Relaxed structures: Zn8STe7

One point defect at a time was put into Zn8STe7: Te vacancy (site 4 of 7); Te vacancy (site 5 of 7); Te vacancy (site 6 of 7). The perfect cell has 48 atoms. Its lattice was held, and the atoms relaxed.

Zn8STe7 (R3m), relaxed in HSE06:
{"group": "R3m", "cell": {"a": 4.29, "c": 83.896}, "sites": [["S", "3a", 0, 0, 0.9689], ["Te", "3a", 0, 0, 0.0927], ["Te", "3a", 0, 0, 0.2205], ["Te", "3a", 0, 0, 0.341], ["Te", "3a", 0, 0, 0.4687], ["Te", "3a", 0, 0, 0.5965], ["Te", "3a", 0, 0, 0.7168], ["Te", "3a", 0, 0, 0.8446], ["Zn", "3a", 0, 0, 0.0611], ["Zn", "3a", 0, 0, 0.1889], ["Zn", "3a", 0, 0, 0.3093], ["Zn", "3a", 0, 0, 0.437], ["Zn", "3a", 0, 0, 0.5648], ["Zn", "3a", 0, 0, 0.6852], ["Zn", "3a", 0, 0, 0.813], ["Zn", "3a", 0, 0, 0.9409]]}

Zn8STe7 (R3m), relaxed in PBEsol:
{"group": "R3m", "cell": {"a": 4.236, "c": 82.783}, "sites": [["S", "3a", 0, 0, 0.969], ["Te", "3a", 0, 0, 0.0927], ["Te", "3a", 0, 0, 0.2206], ["Te", "3a", 0, 0, 0.3409], ["Te", "3a", 0, 0, 0.4687], ["Te", "3a", 0, 0, 0.5965], ["Te", "3a", 0, 0, 0.7168], ["Te", "3a", 0, 0, 0.8446], ["Zn", "3a", 0, 0, 0.0611], ["Zn", "3a", 0, 0, 0.1889], ["Zn", "3a", 0, 0, 0.3092], ["Zn", "3a", 0, 0, 0.437], ["Zn", "3a", 0, 0, 0.5649], ["Zn", "3a", 0, 0, 0.6852], ["Zn", "3a", 0, 0, 0.813], ["Zn", "3a", 0, 0, 0.9409]]}

A neutral Te vacancy (site 4 of 7) in Zn8STe7 (R3m), 48-atom cell, relaxed in HSE06 (doubtful: the cells may differ in a second way, such as a distortion that only some of them made, so their differences needn't come from the stated change):
47
Lattice="0 -7.4298 0 -6.4344 3.7149 0 2.1448 -1.2383 -27.9653" pbc="T T T"
Zn -2.162 -3.73 -25.985
Zn -4.304 -0.01 -25.987
Zn -0.022 -0.014 -25.992
S -0.008 -4.962 -25.364
S -2.154 -1.243 -25.356
S -4.298 2.467 -25.358
Zn -4.266 -4.947 -22.991
Zn 0.02 -4.945 -22.999
Zn -2.125 -1.224 -22.989
Te -2.111 -6.174 -22.02
Te -4.266 -2.468 -22.035
Te 0.022 -2.465 -22.035
Zn -4.224 -2.458 -19.361
Zn 0.052 -2.434 -19.361
Zn -2.05 -6.14 -19.337
Te -4.211 0.042 -18.468
Te 0.084 -7.407 -18.37
Te -2.081 -3.658 -18.37
Zn -4.111 0.1 -15.829
Zn 0.13 -7.449 -15.668
Zn -2.094 -3.599 -15.668
Te 0.124 -4.885 -14.951
Te -4.129 -4.954 -14.677
Te -2.062 -1.104 -14.678
Zn 0.507 -4.663 -12.404
Zn -2.378 -0.54 -11.924
Zn -3.796 1.917 -11.921
Te -4.14 -2.554 -11.387
Te 0.011 -2.312 -11.386
Zn -2.395 1.092 -9.191
Zn -0.142 -2.583 -8.777
Zn -4.45 -2.549 -8.778
Te -2.302 -3.896 -7.99
Te -0.234 -0.048 -7.99
Te -4.412 -0.073 -7.89
Zn -2.253 -3.83 -5.302
Zn -0.151 -0.04 -5.302
Zn -4.368 -0.047 -5.223
Te -0.095 -5.011 -4.319
Te -2.241 -1.334 -4.33
Te -4.419 2.438 -4.33
Zn -2.201 -1.285 -1.652
Zn -4.355 2.448 -1.651
Zn -0.063 -4.992 -1.642
Te -4.345 -2.509 -0.699
Te -0.053 -2.512 -0.701
Te -2.206 1.2 -0.713

A neutral Te vacancy (site 4 of 7) in Zn8STe7 (R3m), 48-atom cell, relaxed in PBEsol (doubtful: the cells may differ in a second way, such as a distortion that only some of them made, so their differences needn't come from the stated change):
47
Lattice="0 -7.3362 0 -6.3533 3.6681 0 2.1178 -1.2227 -27.5942" pbc="T T T"
Zn -0.022 -0.015 -25.651
Zn -2.136 -3.682 -25.638
Zn -4.251 -0.011 -25.641
S -0.009 -4.901 -25.031
S -2.129 -1.228 -25.02
S -4.245 2.435 -25.022
Zn -4.208 -4.883 -22.682
Zn 0.024 -4.881 -22.694
Zn -2.094 -1.204 -22.68
Te -2.078 -6.092 -21.711
Te -4.208 -2.434 -21.731
Te 0.026 -2.433 -21.731
Zn -2.006 -6.051 -19.06
Zn -4.16 -2.419 -19.091
Zn 0.063 -2.398 -19.091
Te -4.142 0.051 -18.203
Te 0.099 -7.312 -18.096
Te -2.044 -3.599 -18.096
Zn -4.031 0.115 -15.595
Zn 0.151 -7.355 -15.426
Zn -2.056 -3.533 -15.426
Te 0.143 -4.812 -14.756
Te -4.05 -4.885 -14.422
Te -2.017 -1.07 -14.423
Zn 0.545 -4.579 -12.241
Zn -2.311 -0.518 -11.693
Zn -3.718 1.919 -11.692
Te -4.058 -2.519 -11.212
Te 0.028 -2.258 -11.212
Zn -2.418 1.047 -9.311
Zn -0.175 -2.571 -8.626
Zn -4.429 -2.539 -8.626
Te -2.307 -3.915 -7.927
Te -0.306 -0.045 -7.927
Te -4.35 -0.069 -7.816
Zn -2.242 -3.808 -5.271
Zn -0.181 -0.042 -5.27
Zn -4.318 -0.05 -5.183
Te -0.104 -4.953 -4.287
Te -2.229 -1.34 -4.298
Te -4.39 2.404 -4.297
Zn -2.182 -1.278 -1.652
Zn -4.312 2.414 -1.651
Zn -0.07 -4.934 -1.643
Te -4.3 -2.481 -0.698
Te -0.061 -2.487 -0.7
Te -2.188 1.179 -0.72

A neutral Te vacancy (site 4 of 7) in Zn8STe7 (R3m), 48-atom cell, relaxed in r2SCAN (doubtful: the cells may differ in a second way, such as a distortion that only some of them made, so their differences needn't come from the stated change):
47
Lattice="0 -7.3924 0 -6.402 3.6962 0 2.134 -1.2321 -27.8097" pbc="T T T"
Zn -2.152 -3.711 -25.84
Zn -4.283 -0.011 -25.842
Zn -0.023 -0.014 -25.85
S -0.008 -4.937 -25.222
S -2.144 -1.237 -25.213
S -4.276 2.454 -25.215
Zn -4.241 -4.92 -22.861
Zn 0.024 -4.919 -22.871
Zn -2.11 -1.215 -22.86
Te -2.095 -6.14 -21.893
Te -4.24 -2.453 -21.91
Te 0.026 -2.451 -21.91
Zn -2.029 -6.103 -19.222
Zn -4.195 -2.44 -19.25
Zn 0.06 -2.418 -19.25
Te -4.18 0.048 -18.357
Te 0.094 -7.368 -18.258
Te -2.063 -3.632 -18.258
Zn -4.075 0.109 -15.73
Zn 0.142 -7.409 -15.568
Zn -2.074 -3.57 -15.568
Te 0.134 -4.854 -14.867
Te -4.092 -4.924 -14.572
Te -2.04 -1.087 -14.573
Zn 0.523 -4.629 -12.337
Zn -2.366 -0.514 -11.819
Zn -3.758 1.896 -11.817
Te -4.112 -2.531 -11.308
Te 0.023 -2.3 -11.308
Zn -2.414 1.068 -9.27
Zn -0.157 -2.58 -8.707
Zn -4.445 -2.546 -8.707
Te -2.307 -3.908 -7.966
Te -0.268 -0.047 -7.966
Te -4.388 -0.072 -7.856
Zn -2.252 -3.824 -5.29
Zn -0.167 -0.042 -5.29
Zn -4.35 -0.049 -5.204
Te -0.101 -4.989 -4.306
Te -2.239 -1.339 -4.317
Te -4.41 2.423 -4.316
Zn -2.195 -1.283 -1.651
Zn -4.34 2.433 -1.65
Zn -0.067 -4.97 -1.642
Te -4.329 -2.499 -0.698
Te -0.058 -2.503 -0.7
Te -2.2 1.19 -0.716

A neutral Te vacancy (site 5 of 7) in Zn8STe7 (R3m), 48-atom cell, relaxed in HSE06 (doubtful: the cells may differ in a second way, such as a distortion that only some of them made, so their differences needn't come from the stated change):
47
Lattice="0 -7.4298 0 -6.4344 3.7149 0 2.1448 -1.2383 -27.9653" pbc="T T T"
Zn 0.011 -7.353 -26.031
Zn -2.147 -3.629 -26.024
Zn -4.308 0.077 -26.03
S -4.292 -4.885 -25.398
S -0.005 -4.885 -25.395
S -2.147 -1.166 -25.407
Zn -4.294 -4.921 -23.033
Zn -0.005 -4.919 -23.029
Zn -2.147 -1.202 -23.039
Te -2.151 -6.164 -22.068
Te -4.292 -2.448 -22.075
Te -0.004 -2.448 -22.069
Zn -4.294 -2.5 -19.401
Zn 0 -2.501 -19.391
Zn -2.155 1.213 -19.39
Te -2.148 -3.74 -18.448
Te -4.295 -0.039 -18.433
Te -0.006 -0.025 -18.449
Zn -2.136 -3.781 -15.772
Zn -0.019 -0.065 -15.773
Zn -4.296 -0.107 -15.748
Te -4.295 2.388 -14.88
Te -0.026 -5.037 -14.78
Te -2.131 -1.321 -14.782
Zn -4.293 2.273 -12.24
Zn -0.087 -5.058 -12.078
Zn -2.076 -1.336 -12.081
Te -4.296 -2.617 -11.362
Te 0.07 -2.614 -11.095
Te -2.231 1.1 -11.082
Zn -4.291 -3.06 -8.816
Zn -5.739 1.097 -8.345
Zn -2.903 1.089 -8.322
Te -2.008 -3.809 -7.796
Te -0.143 -0.086 -7.799
Zn -4.288 0.291 -5.597
Zn 0.021 -7.253 -5.191
Zn -2.164 -3.536 -5.188
Te 0.077 -4.725 -4.403
Te -2.219 -1.01 -4.4
Te -4.289 -4.808 -4.301
Zn 0.041 -4.8 -1.715
Zn -2.188 -1.085 -1.713
Zn -4.291 -4.859 -1.635
Te -2.114 -6.058 -0.748
Te -4.292 -2.363 -0.738
Te -0.034 -2.344 -0.748

A neutral Te vacancy (site 5 of 7) in Zn8STe7 (R3m), 48-atom cell, relaxed in PBEsol (doubtful: the cells may differ in a second way, such as a distortion that only some of them made, so their differences needn't come from the stated change):
47
Lattice="0 -7.3362 0 -6.3533 3.6681 0 2.1178 -1.2227 -27.5942" pbc="T T T"
Zn 0.01 -7.248 -25.699
Zn -2.121 -3.578 -25.693
Zn -4.255 0.088 -25.699
S -4.237 -4.814 -25.074
S -0.007 -4.813 -25.071
S -2.121 -1.14 -25.089
Zn -4.239 -4.855 -22.737
Zn -0.007 -4.852 -22.732
Zn -2.119 -1.181 -22.748
Te -2.124 -6.083 -21.773
Te -4.237 -2.413 -21.786
Te -0.004 -2.412 -21.776
Zn -4.239 -2.473 -19.146
Zn 0.001 -2.474 -19.13
Zn -2.13 1.192 -19.128
Te -2.121 -3.698 -18.191
Te -4.242 -0.047 -18.171
Te -0.005 -0.029 -18.192
Zn -2.11 -3.745 -15.549
Zn -4.241 -0.128 -15.518
Zn -0.017 -0.077 -15.549
Te -4.24 2.339 -14.662
Te -0.031 -4.988 -14.553
Te -2.097 -1.319 -14.554
Zn -4.24 2.211 -12.053
Zn -0.095 -5.012 -11.883
Zn -2.035 -1.343 -11.884
Te -4.241 -2.609 -11.215
Te 0.079 -2.608 -10.881
Te -2.209 1.06 -10.878
Zn -4.24 -3.073 -8.7
Zn -5.652 1.039 -8.151
Zn -2.84 1.038 -8.146
Te -1.972 -3.785 -7.671
Te -0.156 -0.115 -7.672
Zn -4.239 0.348 -5.765
Zn 0.015 -7.121 -5.086
Zn -2.14 -3.452 -5.085
Te 0.111 -4.603 -4.386
Te -2.236 -0.935 -4.386
Te -4.239 -4.755 -4.275
Zn 0.051 -4.712 -1.73
Zn -2.177 -1.044 -1.729
Zn -4.239 -4.792 -1.643
Te -2.079 -5.957 -0.763
Te -4.239 -2.322 -0.753
Te -0.046 -2.29 -0.763

A neutral Te vacancy (site 5 of 7) in Zn8STe7 (R3m), 48-atom cell, relaxed in r2SCAN (doubtful: the cells may differ in a second way, such as a distortion that only some of them made, so their differences needn't come from the stated change):
47
Lattice="0 -7.3924 0 -6.402 3.6962 0 2.134 -1.2321 -27.8097" pbc="T T T"
Zn 0.011 -7.309 -25.892
Zn -2.137 -3.606 -25.886
Zn -4.288 0.084 -25.892
S -4.271 -4.856 -25.259
S -0.007 -4.855 -25.257
S -2.137 -1.154 -25.271
Zn -4.272 -4.895 -22.908
Zn -0.006 -4.893 -22.905
Zn -2.137 -1.194 -22.917
Te -4.27 -2.435 -21.956
Te -2.141 -6.132 -21.947
Te -0.004 -2.434 -21.949
Zn -4.272 -2.492 -19.296
Zn 0 -2.492 -19.283
Zn -2.145 1.202 -19.282
Te -2.137 -3.726 -18.342
Te -4.274 -0.045 -18.325
Te -0.006 -0.029 -18.343
Zn -2.126 -3.77 -15.68
Zn -4.274 -0.118 -15.652
Zn -0.018 -0.073 -15.68
Te -4.273 2.365 -14.788
Te -0.028 -5.02 -14.687
Te -2.116 -1.324 -14.689
Zn -4.272 2.244 -12.161
Zn -0.09 -5.043 -11.997
Zn -2.058 -1.344 -11.999
Te -4.274 -2.616 -11.298
Te 0.075 -2.617 -11.006
Te -2.222 1.079 -11
Zn -4.271 -3.065 -8.768
Zn -5.676 1.077 -8.253
Zn -2.895 1.074 -8.242
Te -2.005 -3.799 -7.738
Te -0.137 -0.099 -7.74
Zn -4.269 0.325 -5.696
Zn 0.018 -7.198 -5.139
Zn -2.156 -3.501 -5.137
Te 0.092 -4.672 -4.397
Te -2.23 -0.976 -4.396
Te -4.27 -4.786 -4.287
Zn 0.045 -4.762 -1.722
Zn -2.185 -1.065 -1.721
Zn -4.271 -4.831 -1.635
Te -2.101 -6.015 -0.754
Te -0.04 -2.32 -0.754
Te -4.271 -2.344 -0.745

A neutral Te vacancy (site 6 of 7) in Zn8STe7 (R3m), 48-atom cell, relaxed in HSE06 (doubtful: the cells may differ in a second way, such as a distortion that only some of them made, so their differences needn't come from the stated change):
47
Lattice="0 -7.4298 0 -6.4344 3.7149 0 2.1448 -1.2383 -27.9653" pbc="T T T"
Zn -0.246 -7.286 -26.091
Zn -2.29 -3.702 -25.988
Zn -4.372 0.123 -25.988
S -4.437 -4.866 -25.41
S -0.139 -4.88 -25.404
S -2.276 -1.151 -25.404
Zn -4.398 -4.888 -23.061
Zn -0.101 -4.906 -23.052
Zn -2.234 -1.171 -23.052
Te -2.244 -6.132 -22.102
Te -4.377 -2.418 -22.108
Te -0.092 -2.426 -22.108
Zn -4.326 -2.453 -19.452
Zn -0.036 -2.453 -19.452
Zn -2.181 -6.168 -19.445
Te -0.03 -7.41 -18.511
Te -2.176 -3.693 -18.513
Te -4.322 0.02 -18.513
Zn -2.124 -3.723 -15.857
Zn -4.27 -0.01 -15.857
Zn 0.025 -7.442 -15.85
Te -4.256 -4.97 -14.914
Te 0.024 -4.965 -14.919
Te -2.12 -1.249 -14.919
Zn -4.192 -5.007 -12.254
Zn 0.066 -5.002 -12.261
Zn -2.067 -1.267 -12.261
Te -2.046 -6.246 -11.273
Te -4.214 -2.527 -11.345
Te 0.084 -2.514 -11.345
Zn -4.275 -2.596 -8.7
Zn 0.113 -2.426 -8.7
Zn -1.869 -6.348 -8.585
Te -2.029 -3.784 -7.843
Te -4.17 -0.062 -7.843
Te 0.197 -7.541 -7.477
Zn -1.635 -3.474 -5.318
Zn -4.241 -0.558 -5.318
Zn -5.7 -4.136 -4.176
Te 0.034 -5.054 -4.147
Te -2.038 -1.213 -4.147
Zn -4.577 -4.785 -2.007
Zn -0.16 -4.809 -1.483
Zn -2.347 -1.168 -1.483
Te -2.425 -6.027 -0.837
Te -4.483 -2.429 -0.666
Te -0.136 -2.329 -0.666

A neutral Te vacancy (site 6 of 7) in Zn8STe7 (R3m), 48-atom cell, relaxed in PBEsol (doubtful: the cells may differ in a second way, such as a distortion that only some of them made, so their differences needn't come from the stated change):
47
Lattice="0 -7.3362 0 -6.3533 3.6681 0 2.1178 -1.2227 -27.5942" pbc="T T T"
Zn -0.209 -7.213 -25.76
Zn -2.257 -3.632 -25.664
Zn -4.334 0.107 -25.664
S -4.393 -4.797 -25.1
S -0.124 -4.812 -25.092
S -2.246 -1.151 -25.092
Zn -4.346 -4.825 -22.775
Zn -0.093 -4.841 -22.766
Zn -2.205 -1.163 -22.766
Te -2.215 -6.055 -21.829
Te -4.321 -2.389 -21.821
Te -0.09 -2.396 -21.821
Zn -2.153 -6.091 -19.201
Zn -4.272 -2.423 -19.196
Zn -0.036 -2.421 -19.196
Te -0.031 -7.316 -18.26
Te -2.149 -3.648 -18.266
Te -4.266 0.021 -18.266
Zn 0.025 -7.348 -15.628
Zn -2.097 -3.677 -15.64
Zn -4.215 -0.009 -15.64
Te -4.201 -4.908 -14.696
Te 0.023 -4.901 -14.705
Te -2.095 -1.234 -14.705
Zn -4.132 -4.948 -12.065
Zn 0.065 -4.936 -12.078
Zn -2.044 -1.252 -12.078
Te -4.165 -2.497 -11.165
Te 0.082 -2.478 -11.165
Te -2.012 -6.172 -11.087
Zn -4.216 -2.567 -8.547
Zn 0.117 -2.398 -8.547
Zn -1.837 -6.273 -8.426
Te -2.002 -3.74 -7.719
Te -4.113 -0.06 -7.719
Te 0.211 -7.456 -7.296
Zn -1.655 -3.437 -5.206
Zn -4.202 -0.512 -5.206
Zn -5.607 -4.097 -4.262
Te 0.016 -5.022 -4.085
Te -1.994 -1.167 -4.085
Zn -4.534 -4.716 -2.094
Zn -0.169 -4.752 -1.462
Zn -2.32 -1.143 -1.462
Te -2.424 -5.935 -0.85
Te -4.43 -2.422 -0.692
Te -0.115 -2.285 -0.692

A neutral Te vacancy (site 6 of 7) in Zn8STe7 (R3m), 48-atom cell, relaxed in r2SCAN (doubtful: the cells may differ in a second way, such as a distortion that only some of them made, so their differences needn't come from the stated change):
47
Lattice="0 -7.3924 0 -6.402 3.6962 0 2.134 -1.2321 -27.8097" pbc="T T T"
Zn -0.239 -7.252 -25.951
Zn -2.281 -3.675 -25.845
Zn -4.357 0.12 -25.845
S -0.136 -4.852 -25.267
S -4.422 -4.837 -25.273
S -2.266 -1.148 -25.267
Zn -4.379 -4.862 -22.937
Zn -0.1 -4.88 -22.928
Zn -2.224 -1.166 -22.928
Te -2.234 -6.1 -21.987
Te -4.356 -2.405 -21.989
Te -0.093 -2.413 -21.989
Zn -2.17 -6.137 -19.342
Zn -4.305 -2.441 -19.346
Zn -0.036 -2.44 -19.346
Te -0.03 -7.373 -18.409
Te -2.165 -3.675 -18.412
Te -4.3 0.02 -18.412
Zn 0.027 -7.406 -15.76
Zn -2.111 -3.706 -15.768
Zn -4.246 -0.011 -15.768
Te -4.232 -4.947 -14.828
Te 0.026 -4.941 -14.834
Te -2.108 -1.244 -14.834
Zn -4.166 -4.985 -12.18
Zn 0.07 -4.978 -12.19
Zn -2.054 -1.264 -12.19
Te -4.19 -2.516 -11.276
Te 0.086 -2.502 -11.276
Te -2.03 -6.218 -11.206
Zn -4.248 -2.585 -8.641
Zn 0.117 -2.418 -8.641
Zn -1.854 -6.32 -8.53
Te -2.016 -3.769 -7.793
Te -4.144 -0.062 -7.793
Te 0.204 -7.507 -7.421
Zn -1.635 -3.462 -5.279
Zn -4.219 -0.546 -5.279
Zn -5.678 -4.112 -4.17
Te 0.036 -5.03 -4.117
Te -2.026 -1.208 -4.117
Zn -4.569 -4.752 -2.04
Zn -0.164 -4.785 -1.467
Zn -2.338 -1.158 -1.467
Te -2.426 -5.989 -0.842
Te -4.463 -2.422 -0.667
Te -0.132 -2.313 -0.667
